Relaxed structures: RuCuAl4

The amount of Cd in RuCuAl4 was varied, by putting it in place of one Al atom in cells of 24 and 6 atoms. In each cell the atoms and the lattice relaxed.

RuCuAl4 (I422), relaxed in LDA (GPAW):
{"group": "I422", "cell": {"a": 5.899, "c": 5.08}, "sites": [["Al", "8j", 0.1734, 0.3266, 0.25], ["Cu", "2b", 0, 0, 0.5], ["Ru", "2a", 0, 0, 0]]}

Cd substituting for Al in RuCuAl4 (I422), 6.25% Cd, relaxed in PBEsol (VASP):
24
Lattice="-0.0241 -5.96 5.1364 -5.96 -0.0241 5.1364 -5.9929 -0.057 -5.174" pbc="T T T"
Cu -5.992 -0.1 -2.605
Al -4.873 -1.931 -1.293
Al -7.919 -1.078 -1.29
Cu -8.969 -3.055 -0.029
Al -10.016 -1.098 1.24
Al -7.974 -5.02 1.25
Cd -5.097 -3.92 1.261
Al -1.026 -1.974 1.279
Al -7.157 -1.86 1.261
Al -3.998 -1.043 1.271
Ru -8.979 -3.059 2.544
Ru -2.901 -2.936 2.586
Cu -5.963 -0.048 2.55
Al -10.058 -5 3.844
Al -4.041 -4.919 3.813
Al -7.086 -4.145 3.814
Al -4.882 -1.962 3.837
Al -7.939 -1.099 3.811
Al -1.062 -4.079 3.858
Ru -5.982 -5.998 5.114
Cu -8.918 -3.025 5.126
Ru -6.024 -0.123 5.109
Al -7.944 -4.961 6.417
Al -4.859 -4.125 6.416

Cd substituting for Al in RuCuAl4 (I422), 25% Cd, relaxed in PBEsol (VASP) (doubtful: the cells may differ in a second way, such as a distortion that only some of them made, so their differences needn't come from the stated change):
6
Lattice="-2.9387 3.0419 2.7317 3.0419 -2.9387 2.7317 3.1226 3.1226 -2.6113" pbc="T T T"
Al 1.527 -1.465 1.366
Cd 1.601 1.625 1.426
Al -1.37 4.596 1.426
Al 4.691 1.699 1.487
Cu 0.053 0.05 2.732
Ru -2.938 3.041 2.732

Cd substituting for Al in RuCuAl4 (I422), 25% Cd, relaxed in LDA (GPAW) (doubtful: the cells may differ in a second way, such as a distortion that only some of them made, so their differences needn't come from the stated change):
6
Lattice="-2.9173 3.0165 2.7064 3.0165 -2.9173 2.7064 3.0861 3.0861 -2.5903" pbc="T T T"
Al 1.513 -1.455 1.353
Cd 1.585 1.6 1.411
Al -1.37 4.555 1.411
Al 4.641 1.673 1.47
Cu 0.051 0.049 2.706
Ru -2.917 3.016 2.706

Cd substituting for Al in RuCuAl4 (I422), 25% Cd, relaxed in r2SCAN (VASP) (doubtful: the cells may differ in a second way, such as a distortion that only some of them made, so their differences needn't come from the stated change):
6
Lattice="-2.9404 3.0511 2.7413 3.0511 -2.9404 2.7413 3.1355 3.1355 -2.6124" pbc="T T T"
Al 1.665 4.661 -1.242
Ru 0 0 0
Al 1.526 -1.47 1.371
Al 4.617 -1.371 1.435
Cd 1.625 1.621 1.435
Cu 0.055 0.055 2.741
